Relaxed structures from a DFT study of Ru on Al's site in AlN (P63mc)

They can include metastable forms and reference structures, such as a clean host or a free molecule. Learned potentials proposed many of the starting structures, and made any amorphous part.

A periodic cell (Al77N78Ru, charge +1), relaxed in r2SCAN:
156
Lattice="10.8748 2.6908 4.9791 6.2141 5.3816 -9.9581 -1.5535 8.0724 9.9581" pbc="T T T"
Al 7.783 6.27 -7.46
N 4.664 6.281 -5.567
N 7.764 6.28 -5.565
N 10.872 6.276 -5.552
Al 4.664 4.487 -4.968
Al 7.768 4.485 -4.964
Al 6.214 7.176 -4.965
Al 9.32 7.174 -4.965
Al 12.421 7.171 -4.961
N 4.662 4.488 -3.069
N 7.768 4.487 -3.064
N 6.213 7.177 -3.07
N 9.319 7.173 -3.065
N 12.426 7.174 -3.061
N 15.536 7.17 -3.066
N 7.766 9.862 -3.072
N 10.873 9.866 -3.068
N 13.976 9.867 -3.066
Al 3.113 3.591 -2.485
Al 6.214 3.587 -2.482
Al 4.663 6.281 -2.477
Al 7.763 6.28 -2.478
Al 10.871 6.277 -2.47
Al 13.977 6.275 -2.473
Al 6.215 8.968 -2.477
Al 9.32 8.968 -2.48
Al 12.419 8.968 -2.471
Al 15.521 8.961 -2.483
N 1.644 0.847 -0.612
N 3.106 3.587 -0.58
N 6.213 3.587 -0.581
N 4.662 6.28 -0.578
N 7.765 6.279 -0.58
N 10.875 6.274 -0.56
N 13.985 6.28 -0.578
N 6.215 8.97 -0.578
N 9.323 8.967 -0.581
N 12.43 8.97 -0.576
N 4.662 11.662 -0.579
N 7.778 11.652 -0.584
N 10.876 11.657 -0.578
N 13.981 11.66 -0.577
Al 3.166 1.809 0.032
Al 1.595 4.525 0.031
Al 4.668 4.49 0.011
Al 7.761 4.488 0.003
Al 10.876 4.484 0.023
Al 3.114 7.183 0.013
Al 6.214 7.177 0.012
Al 9.314 7.179 0.004
Al 12.436 7.179 0.006
Al 4.663 9.858 0.014
Al 7.772 9.858 0.011
Al 10.875 9.865 0.011
Al 13.983 9.868 0.011
Al 6.231 12.502 0.032
Al 9.328 12.553 0.013
Al 12.426 12.554 0.012
N 0 1.793 1.899
N 3.114 1.795 1.913
N 1.557 4.488 1.913
N 4.657 4.485 1.909
N 7.755 4.488 1.904
N 3.108 7.177 1.911
N 6.213 7.176 1.912
N 9.312 7.182 1.905
N 12.439 7.183 1.905
N 4.662 9.868 1.912
N 7.768 9.869 1.91
N 10.875 9.866 1.911
N 13.987 9.868 1.909
N 6.217 12.552 1.913
N 9.322 12.556 1.911
N 12.428 12.553 1.911
N 15.537 12.556 1.91
N 10.876 4.483 1.976
Al 9.287 3.567 2.448
Al 10.876 6.318 2.449
Al 3.11 3.589 2.51
Al 6.205 3.584 2.498
Al 1.557 6.286 2.505
Al 4.66 6.28 2.5
Al 7.763 6.281 2.494
Al 3.109 8.97 2.501
Al 6.216 8.971 2.501
Al 9.32 8.978 2.498
Al 12.433 8.979 2.497
Al 4.663 11.656 2.511
Al 7.775 11.657 2.509
Al 10.875 11.659 2.504
Al 13.983 11.66 2.5
Al 9.328 14.345 2.51
Al 12.423 14.341 2.5
N 9.233 3.537 4.367
N -0.001 3.583 4.39
N 3.104 3.585 4.403
N 6.201 3.583 4.399
N 1.554 6.276 4.4
N 4.659 6.278 4.399
N 7.768 6.277 4.399
N 10.875 6.378 4.368
N 3.11 8.968 4.399
N 6.216 8.97 4.401
N 9.317 8.981 4.4
N 12.432 8.982 4.398
N 4.661 11.66 4.404
N 7.767 11.664 4.405
N 10.871 11.659 4.404
N 13.983 11.664 4.401
N 12.418 14.341 4.402
Ru 10.875 4.482 4.832
Al 1.553 4.482 4.989
Al 4.649 4.487 4.993
Al 7.711 4.5 5.011
Al 3.106 7.175 4.99
Al 6.205 7.18 4.99
Al 9.278 7.215 5.01
Al 1.564 9.869 4.984
Al 4.662 9.866 4.991
Al 7.761 9.876 4.995
Al 10.874 9.872 4.995
Al 12.423 12.546 4.995
Al 9.32 12.556 5
Al 13.968 15.191 5.011
N 0.003 7.163 6.883
N 3.108 7.175 6.889
N 6.214 7.174 6.888
N 9.316 7.177 6.891
N 1.567 9.871 6.883
N 4.664 9.866 6.889
N 7.768 9.869 6.896
N 10.875 9.866 6.896
N 9.321 12.556 6.903
N 12.427 12.556 6.896
Al 0.037 8.949 7.428
Al 1.561 6.269 7.474
Al 4.661 6.277 7.481
Al 7.762 6.281 7.489
Al 10.874 6.295 7.475
Al 3.119 8.967 7.476
Al 6.214 8.968 7.479
Al 9.32 8.974 7.485
Al 7.766 11.662 7.488
Al 10.873 11.66 7.488
N 3.121 8.966 9.377
N 6.218 8.966 9.378
N 9.323 8.965 9.38
N 7.773 11.661 9.399
N 10.873 11.661 9.399
Al 9.32 7.171 9.969
Al 4.673 9.867 9.968
Al 7.769 9.856 9.963
Al 10.876 9.856 9.964
N 4.662 9.864 11.869
N 7.767 9.853 11.863
Al 9.323 8.963 12.453

A periodic cell (Al77N78Ru, charge +3, atomic moments summing to 1.7 μB), relaxed in r2SCAN:
156
Lattice="10.8748 2.6908 4.9791 6.2141 5.3816 -9.9581 -1.5535 8.0724 9.9581" pbc="T T T"
Al 7.836 6.238 -7.441
N 4.673 6.283 -5.578
N 7.76 6.283 -5.576
N 10.87 6.279 -5.559
Al 4.669 4.482 -4.965
Al 7.766 4.481 -4.958
Al 6.216 7.174 -4.954
Al 9.324 7.176 -4.957
Al 12.418 7.171 -4.961
N 4.665 4.488 -3.072
N 7.773 4.484 -3.063
N 6.219 7.174 -3.069
N 9.324 7.172 -3.064
N 12.428 7.175 -3.064
N 15.536 7.172 -3.076
N 7.768 9.862 -3.072
N 10.876 9.867 -3.073
N 13.981 9.869 -3.077
Al 3.12 3.594 -2.494
Al 6.218 3.587 -2.483
Al 4.665 6.281 -2.478
Al 7.77 6.277 -2.476
Al 10.874 6.276 -2.474
Al 13.968 6.265 -2.475
Al 15.467 8.93 -2.463
Al 6.218 8.966 -2.478
Al 9.323 8.968 -2.481
Al 12.411 8.965 -2.474
N 1.56 0.894 -0.595
N 3.111 3.589 -0.588
N 6.213 3.58 -0.581
N 4.658 6.282 -0.58
N 7.767 6.28 -0.576
N 10.879 6.281 -0.56
N 13.99 6.282 -0.58
N 6.218 8.971 -0.58
N 9.328 8.973 -0.582
N 12.436 8.974 -0.582
N 4.659 11.657 -0.589
N 7.772 11.663 -0.587
N 10.878 11.661 -0.584
N 13.986 11.657 -0.582
Al 3.197 1.837 0.034
Al 1.637 4.539 0.031
Al 4.681 4.497 0.006
Al 7.757 4.488 -0.009
Al 10.878 4.482 -0.026
Al 3.113 7.187 0.007
Al 6.213 7.178 0.008
Al 9.314 7.184 -0.006
Al 12.441 7.186 -0.005
Al 4.661 9.843 0.008
Al 7.775 9.856 0.008
Al 10.879 9.871 0.009
Al 13.983 9.871 0.015
Al 6.219 12.458 0.034
Al 9.332 12.549 0.012
Al 12.428 12.552 0.012
N -0.001 1.794 1.815
N 3.109 1.796 1.903
N 1.557 4.484 1.9
N 4.657 4.485 1.903
N 7.759 4.488 1.907
N 10.875 4.484 1.931
N 3.107 7.175 1.903
N 6.211 7.177 1.906
N 9.312 7.181 1.909
N 12.437 7.179 1.908
N 4.66 9.868 1.903
N 7.763 9.867 1.906
N 10.875 9.863 1.91
N 13.988 9.865 1.908
N 6.212 12.554 1.903
N 9.319 12.558 1.909
N 12.428 12.553 1.911
N 15.541 12.553 1.907
Al 9.3 3.575 2.373
Al 10.875 6.303 2.372
Al 3.117 3.594 2.512
Al 6.204 3.584 2.49
Al 1.56 6.296 2.505
Al 4.659 6.282 2.498
Al 7.754 6.286 2.486
Al 3.11 8.967 2.499
Al 6.212 8.969 2.499
Al 9.319 8.982 2.49
Al 12.432 8.982 2.488
Al 4.66 11.645 2.514
Al 7.782 11.65 2.507
Al 10.874 11.658 2.496
Al 13.983 11.659 2.495
Al 9.339 14.341 2.505
Al 12.421 14.34 2.489
N 0.002 3.573 4.379
N 3.104 3.582 4.397
N 6.212 3.581 4.392
N 9.315 3.584 4.386
N 1.559 6.269 4.397
N 4.66 6.273 4.396
N 7.763 6.28 4.391
N 10.875 6.285 4.385
N 3.112 8.967 4.397
N 6.218 8.974 4.398
N 9.322 8.973 4.394
N 12.422 8.974 4.392
N 4.664 11.662 4.399
N 7.766 11.668 4.4
N 10.868 11.66 4.398
N 13.976 11.665 4.396
N 12.42 14.354 4.393
Ru 10.874 4.484 4.889
Al 1.558 4.481 4.994
Al 4.648 4.486 4.99
Al 7.678 4.53 5.013
Al 3.11 7.174 4.986
Al 6.192 7.189 4.986
Al 9.236 7.23 5.012
Al 1.57 9.868 4.971
Al 4.662 9.865 4.988
Al 7.759 9.879 4.992
Al 10.872 9.876 4.994
Al 12.418 12.546 4.99
Al 9.32 12.558 4.999
Al 13.975 15.148 5.013
N 0.002 7.166 6.886
N 3.107 7.174 6.884
N 6.216 7.173 6.882
N 9.319 7.177 6.881
N 1.564 9.871 6.885
N 4.665 9.867 6.886
N 7.768 9.868 6.89
N 10.877 9.865 6.892
N 9.324 12.556 6.902
N 12.429 12.554 6.889
Al 0.023 8.957 7.351
Al 1.565 6.269 7.468
Al 4.66 6.279 7.477
Al 7.755 6.286 7.492
Al 10.875 6.358 7.495
Al 3.122 8.964 7.466
Al 6.214 8.967 7.475
Al 9.319 8.988 7.483
Al 7.77 11.66 7.484
Al 10.877 11.66 7.482
N 3.107 8.962 9.369
N 6.215 8.961 9.375
N 9.326 8.96 9.378
N 7.766 11.655 9.399
N 10.881 11.656 9.396
Al 9.318 7.169 9.972
Al 7.767 9.848 9.951
Al 4.673 9.86 9.963
Al 10.881 9.85 9.952
N 4.662 9.867 11.864
N 7.768 9.857 11.866
Al 9.323 8.956 12.443

A periodic cell (Al77N78Ru, charge -3, atomic moments summing to 1.7 μB), relaxed in r2SCAN:
156
Lattice="10.8748 2.6908 4.9791 6.2141 5.3816 -9.9581 -1.5535 8.0724 9.9581" pbc="T T T"
Al 7.801 6.265 -7.468
N 6.212 7.178 -7.343
N 10.911 6.279 -5.563
N 7.86 6.232 -5.52
Al 6.209 7.182 -5.248
Al 4.637 4.472 -4.975
Al 9.348 7.178 -4.982
Al 12.463 7.193 -4.991
N 6.203 7.184 -3.181
N 4.653 4.471 -3.078
N 7.758 4.472 -3.085
N 15.519 7.141 -3.064
N 9.329 7.191 -3.083
N 12.426 7.18 -3.086
N 7.77 9.889 -3.074
N 10.857 9.881 -3.082
N 13.935 9.873 -3.062
Al 4.67 6.289 -2.551
Al 7.74 6.295 -2.569
Al 6.206 8.958 -2.55
Al 3.093 3.582 -2.49
Al 6.203 3.584 -2.497
Al 10.872 6.285 -2.51
Al 13.975 6.269 -2.503
Al 9.31 8.982 -2.497
Al 12.406 8.977 -2.493
Al 15.501 8.955 -2.487
N 7.757 6.287 -0.653
N 3.115 3.594 -0.596
N 6.213 3.589 -0.602
N 4.669 6.279 -0.625
N 10.87 6.28 -0.621
N 13.965 6.263 -0.611
N 6.211 8.964 -0.624
N 9.313 8.973 -0.603
N 12.392 8.975 -0.596
N 7.762 11.648 -0.576
N 4.665 11.656 -0.596
N 10.862 11.667 -0.583
N 13.967 11.667 -0.58
N 15.434 8.922 -0.54
Al 3.042 1.798 0.015
Al 4.654 4.486 -0.015
Al 7.76 4.502 -0.037
Al 10.872 4.487 -0.028
Al 3.115 7.167 -0.02
Al 6.214 7.176 -0.033
Al 9.308 7.173 -0.04
Al 12.424 7.177 -0.02
Al 4.667 9.876 -0.02
Al 7.757 9.865 -0.013
Al 10.854 9.868 0.005
Al 13.949 9.864 0.012
Al 6.184 12.619 0.012
Al 9.297 12.574 0.001
N 7.76 4.505 1.844
N 10.874 4.485 1.839
N 9.305 7.17 1.841
N 3.159 1.799 1.926
N 1.579 4.524 1.918
N 4.669 4.493 1.892
N 3.122 7.188 1.885
N 6.214 7.178 1.876
N 12.439 7.175 1.856
N 7.775 9.847 1.892
N 4.669 9.868 1.888
N 10.869 9.858 1.904
N 13.956 9.874 1.909
N 6.24 12.52 1.923
N 9.33 12.555 1.907
N 12.422 12.565 1.903
N 15.514 12.571 1.905
Al 3.108 3.591 2.49
Al 6.235 3.605 2.495
Al 9.326 3.599 2.471
Al 1.566 6.296 2.48
Al 4.666 6.282 2.48
Al 7.774 6.276 2.476
Al 10.871 6.268 2.467
Al 9.322 8.936 2.495
Al 12.422 8.945 2.505
Al 3.116 8.976 2.472
Al 6.216 8.966 2.479
Al 7.78 11.639 2.488
Al 4.663 11.67 2.487
Al 10.878 11.653 2.491
Al 13.976 11.664 2.491
Al 9.35 14.357 2.495
Al 12.454 14.368 2.506
N 9.172 3.509 4.265
N 10.872 6.442 4.261
N 3.105 3.6 4.395
N 6.2 3.608 4.393
N -0.006 3.702 4.437
N 1.565 6.31 4.379
N 4.654 6.291 4.384
N 7.752 6.287 4.373
N 3.108 8.976 4.372
N 6.205 8.97 4.382
N 9.304 8.962 4.39
N 12.445 8.967 4.397
N 7.782 11.641 4.389
N 10.879 11.644 4.388
N 4.656 11.659 4.392
N 13.987 11.658 4.388
N 12.445 14.333 4.398
Al 1.554 4.516 4.986
Al 4.66 4.494 4.975
Al 7.828 4.488 4.984
Al 9.353 7.114 4.982
Al 12.392 7.115 4.987
Al 3.106 7.192 4.982
Al 6.219 7.172 4.974
Al 10.874 9.834 4.964
Al 1.546 9.865 4.961
Al 4.654 9.869 4.976
Al 7.771 9.853 4.971
Al 6.226 12.545 4.976
Al 9.329 12.554 4.966
Al 12.434 12.553 4.971
Al 14.02 15.31 4.985
Ru 10.878 4.488 5.535
N -0.008 7.167 6.838
N 1.558 9.876 6.838
N 3.098 7.188 6.885
N 6.203 7.179 6.878
N 9.292 7.208 6.893
N 4.65 9.861 6.874
N 7.751 9.874 6.869
N 10.872 9.866 6.868
N 12.424 12.544 6.869
N 9.317 12.558 6.866
Al 10.871 11.655 7.449
Al 1.532 6.298 7.488
Al 4.649 6.288 7.474
Al 7.768 6.277 7.473
Al 10.875 6.318 7.47
Al -0.011 8.976 7.455
Al 3.082 8.983 7.489
Al 6.204 8.971 7.463
Al 9.309 8.98 7.456
Al 7.757 11.664 7.451
N 0.148 8.889 9.248
N 9.306 8.992 9.348
N 7.76 11.668 9.339
N 10.871 11.658 9.339
N 3.12 8.987 9.384
N 6.209 8.974 9.358
Al 7.762 9.877 9.941
Al 10.868 9.866 9.94
Al 6.203 7.184 9.962
Al 9.308 7.203 9.966
Al 4.659 9.875 9.965
N 7.775 9.862 11.816
N 4.687 9.877 11.864
Al 9.32 8.987 12.448

A periodic cell (Al77N78Ru, charge -2, atomic moments summing to 2.5 μB), relaxed in r2SCAN:
156
Lattice="10.8748 2.6908 4.9791 6.2141 5.3816 -9.9581 -1.5535 8.0724 9.9581" pbc="T T T"
N 6.214 7.177 -7.528
Al 7.788 6.271 -7.435
N 10.892 6.278 -5.559
N 4.595 6.247 -5.515
N 7.827 6.248 -5.512
Al 6.21 7.18 -5.122
Al 4.647 4.475 -4.962
Al 9.339 7.178 -4.965
Al 12.446 7.183 -4.984
N 4.66 4.474 -3.066
N 7.764 4.475 -3.068
N 6.209 7.18 -3.136
N 9.331 7.185 -3.069
N 12.428 7.178 -3.079
N 15.529 7.163 -3.065
N 7.774 9.878 -3.063
N 10.867 9.876 -3.075
N 13.962 9.869 -3.065
Al 3.099 3.584 -2.483
Al 6.21 3.582 -2.485
Al 4.666 6.286 -2.523
Al 7.753 6.289 -2.531
Al 10.877 6.28 -2.492
Al 13.981 6.276 -2.492
Al 6.21 8.962 -2.521
Al 9.319 8.977 -2.484
Al 12.419 8.974 -2.486
Al 15.515 8.961 -2.46
N 3.117 3.594 -0.586
N 6.215 3.59 -0.59
N 4.67 6.282 -0.609
N 7.759 6.285 -0.623
N 10.874 6.279 -0.598
N 13.976 6.27 -0.598
N 6.213 8.961 -0.607
N 9.319 8.966 -0.59
N 12.409 8.974 -0.587
N 7.776 11.632 -0.575
N 4.664 11.653 -0.586
N 10.871 11.662 -0.58
N 13.975 11.664 -0.577
Al 3.095 1.792 0.01
Al 4.659 4.49 -0.002
Al 7.764 4.497 -0.014
Al 10.875 4.485 -0.004
Al 3.12 7.176 -0.004
Al 6.215 7.175 -0.009
Al 9.312 7.17 -0.017
Al 12.429 7.177 -0.007
Al 4.668 9.869 -0.005
Al 7.763 9.854 0
Al 10.864 9.865 0.008
Al 13.961 9.867 0.021
Al 6.213 12.575 0.009
Al 9.309 12.565 0.004
Al 12.424 12.561 0.007
N 3.129 1.795 1.919
N 1.561 4.5 1.916
N 4.661 4.486 1.902
N 7.757 4.498 1.87
N 10.875 4.485 1.88
N 3.115 7.182 1.899
N 6.211 7.178 1.895
N 9.307 7.176 1.868
N 12.44 7.18 1.875
N 4.663 9.871 1.9
N 7.77 9.859 1.902
N 10.87 9.862 1.907
N 13.965 9.874 1.917
N 6.225 12.544 1.918
N 9.325 12.557 1.909
N 12.421 12.561 1.905
N 15.52 12.564 1.915
Al 3.102 3.587 2.498
Al 6.223 3.597 2.501
Al 9.315 3.589 2.487
Al 1.559 6.285 2.488
Al 4.662 6.278 2.488
Al 7.77 6.277 2.486
Al 10.873 6.284 2.487
Al 3.111 8.973 2.484
Al 6.214 8.971 2.486
Al 9.319 8.953 2.5
Al 12.423 8.958 2.508
Al 4.662 11.671 2.496
Al 7.771 11.653 2.495
Al 10.874 11.656 2.498
Al 13.975 11.664 2.499
Al 9.334 14.355 2.5
Al 12.441 14.359 2.508
N 9.133 3.485 4.298
N 10.872 6.491 4.298
N 3.098 3.593 4.401
N 6.182 3.599 4.398
N -0.005 3.662 4.443
N 1.561 6.294 4.388
N 4.654 6.287 4.391
N 7.752 6.286 4.385
N 3.109 8.973 4.383
N 6.205 8.972 4.388
N 9.299 8.985 4.396
N 12.45 8.987 4.401
N 4.658 11.662 4.4
N 7.771 11.655 4.395
N 10.872 11.651 4.395
N 13.988 11.661 4.396
N 12.427 14.322 4.402
Al 1.553 4.504 4.999
Al 4.649 4.491 4.983
Al 7.778 4.482 4.983
Al 3.105 7.185 4.987
Al 6.213 7.176 4.981
Al 9.329 7.163 4.982
Al 12.416 7.163 4.986
Al 10.874 9.849 4.973
Al 1.551 9.866 4.971
Al 4.656 9.87 4.983
Al 7.761 9.867 4.98
Al 6.221 12.548 4.994
Al 12.427 12.546 4.98
Al 9.322 12.556 4.977
Al 13.99 15.267 4.985
Ru 10.876 4.484 5.252
N -0.004 7.165 6.855
N 3.104 7.183 6.889
N 6.21 7.176 6.884
N 9.308 7.188 6.891
N 1.562 9.875 6.854
N 4.657 9.862 6.88
N 7.76 9.871 6.88
N 10.872 9.865 6.877
N 9.321 12.557 6.876
N 12.426 12.551 6.88
Al 1.543 6.289 7.489
Al 4.656 6.283 7.478
Al 7.771 6.275 7.478
Al 10.872 6.302 7.499
Al 0.004 8.968 7.47
Al 3.096 8.978 7.487
Al 6.21 8.97 7.47
Al 9.315 8.972 7.466
Al 7.765 11.662 7.469
Al 10.873 11.656 7.464
N 0.188 8.865 9.281
N 3.139 8.978 9.383
N 6.217 8.97 9.367
N 9.313 8.98 9.36
N 7.765 11.665 9.361
N 10.873 11.658 9.359
Al 9.31 7.193 9.978
Al 4.671 9.873 9.969
Al 7.768 9.871 9.953
Al 10.871 9.864 9.951
N 7.772 9.856 11.835
N 4.674 9.872 11.868
Al 9.322 8.979 12.455

A periodic cell (Al77N78Ru, atomic moments summing to 0.8 μB), relaxed in r2SCAN:
156
Lattice="10.8748 2.6908 4.9791 6.2141 5.3816 -9.9581 -1.5535 8.0724 9.9581" pbc="T T T"
Al 7.778 6.273 -7.475
N 4.663 6.281 -5.571
N 7.768 6.279 -5.564
N 10.877 6.274 -5.548
Al 4.661 4.49 -4.972
Al 7.768 4.489 -4.966
Al 6.215 7.176 -4.978
Al 9.321 7.172 -4.968
Al 12.424 7.179 -4.96
N 4.662 4.487 -3.069
N 7.771 4.486 -3.062
N 6.213 7.175 -3.075
N 9.324 7.169 -3.064
N 12.426 7.175 -3.057
N 15.535 7.17 -3.063
N 7.768 9.855 -3.074
N 10.869 9.867 -3.063
N 13.968 9.873 -3.057
Al 3.11 3.586 -2.478
Al 6.215 3.588 -2.479
Al 4.663 6.279 -2.48
Al 7.765 6.281 -2.481
Al 10.876 6.273 -2.465
Al 13.982 6.279 -2.474
Al 6.215 8.966 -2.479
Al 9.321 8.964 -2.478
Al 12.422 8.97 -2.47
Al 15.536 8.974 -2.504
N 3.107 3.581 -0.575
N 6.217 3.588 -0.579
N 4.661 6.279 -0.579
N 7.764 6.28 -0.584
N 10.877 6.264 -0.554
N 13.984 6.279 -0.578
N 6.215 8.966 -0.578
N 9.329 8.955 -0.58
N 12.429 8.966 -0.573
N 7.798 11.618 -0.577
N 4.667 11.666 -0.573
N 10.883 11.652 -0.572
N 13.981 11.661 -0.571
Al 3.181 1.789 0.035
Al 1.566 4.505 0.025
Al 4.663 4.486 0.012
Al 7.763 4.491 0.008
Al 3.111 7.181 0.013
Al 6.212 7.175 0.013
Al 9.317 7.17 0.009
Al 12.434 7.176 0.014
Al 7.78 9.843 0.016
Al 4.663 9.866 0.014
Al 10.875 9.859 0.016
Al 13.985 9.866 0.008
Al 6.257 12.5 0.035
Al 9.332 12.551 0.015
Al 12.43 12.556 0.017
Al 10.882 4.479 0.055
N 0.013 1.786 1.904
N 3.128 1.794 1.923
N 1.557 4.488 1.914
N 4.656 4.489 1.911
N 7.752 4.495 1.9
N 3.106 7.178 1.911
N 6.207 7.178 1.911
N 9.306 7.179 1.9
N 12.436 7.179 1.909
N 4.66 9.868 1.913
N 7.767 9.862 1.915
N 10.873 9.86 1.917
N 13.986 9.867 1.91
N 6.223 12.542 1.922
N 9.324 12.555 1.917
N 12.428 12.553 1.916
N 15.538 12.556 1.912
N 10.887 4.475 2.014
Al 3.106 3.587 2.506
Al 6.205 3.592 2.51
Al 9.277 3.573 2.494
Al 1.555 6.28 2.503
Al 4.656 6.281 2.505
Al 7.758 6.283 2.503
Al 10.867 6.321 2.494
Al 3.108 8.97 2.504
Al 6.212 8.971 2.506
Al 9.316 8.97 2.511
Al 12.433 8.973 2.503
Al 4.663 11.661 2.508
Al 7.776 11.654 2.513
Al 10.875 11.655 2.507
Al 13.984 11.66 2.502
Al 9.334 14.347 2.514
Al 12.431 14.344 2.51
N 9.155 3.538 4.37
N -0.004 3.585 4.385
N 3.099 3.585 4.404
N 6.179 3.591 4.407
N 1.555 6.276 4.4
N 4.65 6.282 4.404
N 7.744 6.29 4.401
N 10.837 6.441 4.37
N 3.108 8.969 4.401
N 6.209 8.976 4.406
N 9.302 8.992 4.409
N 12.434 8.984 4.403
N 4.66 11.662 4.406
N 7.767 11.667 4.41
N 10.871 11.657 4.407
N 13.984 11.664 4.404
N 12.418 14.337 4.409
Ru 10.926 4.451 4.774
Al 1.547 4.479 4.984
Al 4.64 4.489 4.997
Al 7.714 4.506 5.012
Al 3.101 7.178 4.996
Al 6.197 7.184 4.996
Al 9.276 7.205 5.011
Al 1.563 9.87 4.989
Al 4.658 9.87 4.993
Al 7.757 9.88 5.001
Al 10.869 9.866 4.996
Al 12.423 12.548 4.998
Al 9.322 12.556 5.002
Al 13.969 15.226 5.006
N 0.009 7.154 6.881
N 3.107 7.176 6.896
N 6.209 7.179 6.895
N 9.307 7.181 6.899
N 1.577 9.872 6.88
N 4.669 9.869 6.889
N 7.767 9.873 6.902
N 10.874 9.866 6.899
N 9.323 12.555 6.903
N 12.425 12.554 6.9
Al 1.562 6.262 7.484
Al 4.66 6.277 7.488
Al 7.761 6.281 7.492
Al 10.87 6.274 7.453
Al 0.064 8.933 7.473
Al 3.124 8.97 7.488
Al 6.216 8.972 7.487
Al 9.319 8.97 7.487
Al 7.771 11.664 7.496
Al 10.872 11.658 7.495
N 0.222 8.845 9.344
N 3.162 8.965 9.384
N 6.231 8.968 9.384
N 9.326 8.968 9.382
N 7.777 11.665 9.407
N 10.874 11.659 9.404
Al 9.323 7.172 9.967
Al 4.689 9.869 9.978
Al 7.777 9.86 9.974
Al 10.879 9.855 9.969
N 4.671 9.869 11.879
N 7.77 9.857 11.87
Al 9.327 8.969 12.461

A periodic cell (Al77N78Ru, charge +2, atomic moments summing to 0.9 μB), relaxed in r2SCAN:
156
Lattice="10.8748 2.6908 4.9791 6.2141 5.3816 -9.9581 -1.5535 8.0724 9.9581" pbc="T T T"
Al 7.798 6.255 -7.456
N 4.668 6.282 -5.573
N 7.76 6.281 -5.572
N 10.87 6.278 -5.553
Al 4.666 4.484 -4.966
Al 7.766 4.485 -4.961
Al 6.215 7.174 -4.958
Al 9.318 7.174 -4.961
Al 12.417 7.171 -4.959
N 4.663 4.488 -3.069
N 7.771 4.484 -3.063
N 6.217 7.174 -3.068
N 9.322 7.172 -3.063
N 12.426 7.175 -3.061
N 15.533 7.17 -3.068
N 7.766 9.862 -3.071
N 10.873 9.867 -3.069
N 13.976 9.868 -3.07
Al 3.116 3.592 -2.485
Al 6.216 3.587 -2.481
Al 4.663 6.28 -2.477
Al 7.768 6.278 -2.475
Al 10.872 6.275 -2.47
Al 13.97 6.269 -2.472
Al 15.494 8.947 -2.471
Al 6.216 8.967 -2.478
Al 9.32 8.968 -2.481
Al 12.414 8.966 -2.472
N 1.6 0.891 -0.611
N 3.113 3.591 -0.58
N 6.214 3.583 -0.579
N 4.659 6.282 -0.578
N 7.766 6.28 -0.576
N 10.876 6.278 -0.558
N 13.986 6.281 -0.578
N 6.216 8.97 -0.579
N 9.324 8.973 -0.581
N 12.432 8.974 -0.579
N 4.661 11.661 -0.583
N 7.771 11.662 -0.586
N 10.876 11.66 -0.581
N 13.983 11.659 -0.58
Al 3.172 1.824 0.039
Al 1.619 4.531 0.039
Al 4.675 4.494 0.01
Al 7.758 4.489 -0.001
Al 10.875 4.483 -0.002
Al 3.113 7.187 0.01
Al 6.213 7.178 0.01
Al 9.314 7.184 -0.001
Al 12.438 7.184 0.001
Al 4.663 9.852 0.01
Al 7.772 9.861 0.009
Al 10.876 9.87 0.012
Al 13.983 9.869 0.014
Al 6.223 12.495 0.029
Al 9.329 12.553 0.014
Al 12.427 12.553 0.013
N -0.004 1.792 1.851
N 3.108 1.796 1.915
N 1.555 4.486 1.913
N 4.655 4.486 1.908
N 7.755 4.489 1.91
N 3.106 7.176 1.907
N 6.209 7.178 1.91
N 9.311 7.181 1.906
N 12.437 7.181 1.907
N 4.658 9.868 1.907
N 7.764 9.869 1.908
N 10.874 9.864 1.912
N 13.987 9.866 1.909
N 6.212 12.554 1.906
N 9.318 12.558 1.912
N 12.426 12.552 1.912
N 15.537 12.553 1.909
N 10.868 4.483 1.957
Al 9.29 3.57 2.407
Al 10.874 6.31 2.413
Al 3.111 3.592 2.514
Al 6.2 3.585 2.495
Al 1.557 6.289 2.508
Al 4.657 6.281 2.501
Al 7.756 6.287 2.49
Al 3.107 8.968 2.502
Al 6.211 8.972 2.5
Al 9.317 8.98 2.492
Al 12.432 8.98 2.494
Al 4.661 11.651 2.513
Al 7.775 11.655 2.506
Al 10.872 11.658 2.499
Al 13.982 11.659 2.498
Al 9.328 14.345 2.509
Al 12.418 14.34 2.494
N 9.263 3.548 4.397
N -0.002 3.576 4.383
N 3.102 3.583 4.403
N 6.202 3.582 4.396
N 1.557 6.274 4.401
N 4.662 6.275 4.399
N 7.768 6.279 4.395
N 10.896 6.329 4.373
N 3.111 8.967 4.399
N 6.216 8.973 4.4
N 9.321 8.975 4.395
N 12.427 8.978 4.398
N 4.663 11.662 4.402
N 7.765 11.665 4.402
N 10.867 11.659 4.401
N 13.978 11.667 4.399
N 12.415 14.345 4.397
Ru 10.836 4.477 4.846
Al 1.551 4.482 4.991
Al 4.644 4.486 4.994
Al 7.683 4.521 5.015
Al 3.109 7.175 4.989
Al 6.2 7.186 4.989
Al 9.264 7.219 5.008
Al 1.566 9.868 4.979
Al 4.662 9.866 4.991
Al 7.76 9.877 4.994
Al 10.873 9.873 4.996
Al 12.417 12.545 4.993
Al 9.318 12.557 5
Al 13.97 15.155 5.017
N 0 7.167 6.884
N 3.106 7.176 6.888
N 6.214 7.174 6.885
N 9.317 7.179 6.883
N 1.563 9.871 6.884
N 4.664 9.867 6.889
N 7.768 9.869 6.894
N 10.876 9.867 6.895
N 9.322 12.556 6.902
N 12.426 12.554 6.893
Al 0.026 8.955 7.398
Al 1.56 6.271 7.47
Al 4.659 6.279 7.479
Al 7.759 6.285 7.489
Al 10.868 6.319 7.481
Al 3.118 8.967 7.473
Al 6.214 8.968 7.478
Al 9.319 8.981 7.483
Al 7.769 11.661 7.487
Al 10.874 11.66 7.487
N 3.109 8.965 9.375
N 6.214 8.964 9.377
N 9.323 8.962 9.379
N 7.767 11.657 9.4
N 10.875 11.659 9.399
Al 9.32 7.169 9.971
Al 4.669 9.862 9.968
Al 7.767 9.851 9.957
Al 10.878 9.854 9.959
N 4.659 9.867 11.869
N 7.765 9.854 11.868
Al 9.324 8.959 12.449
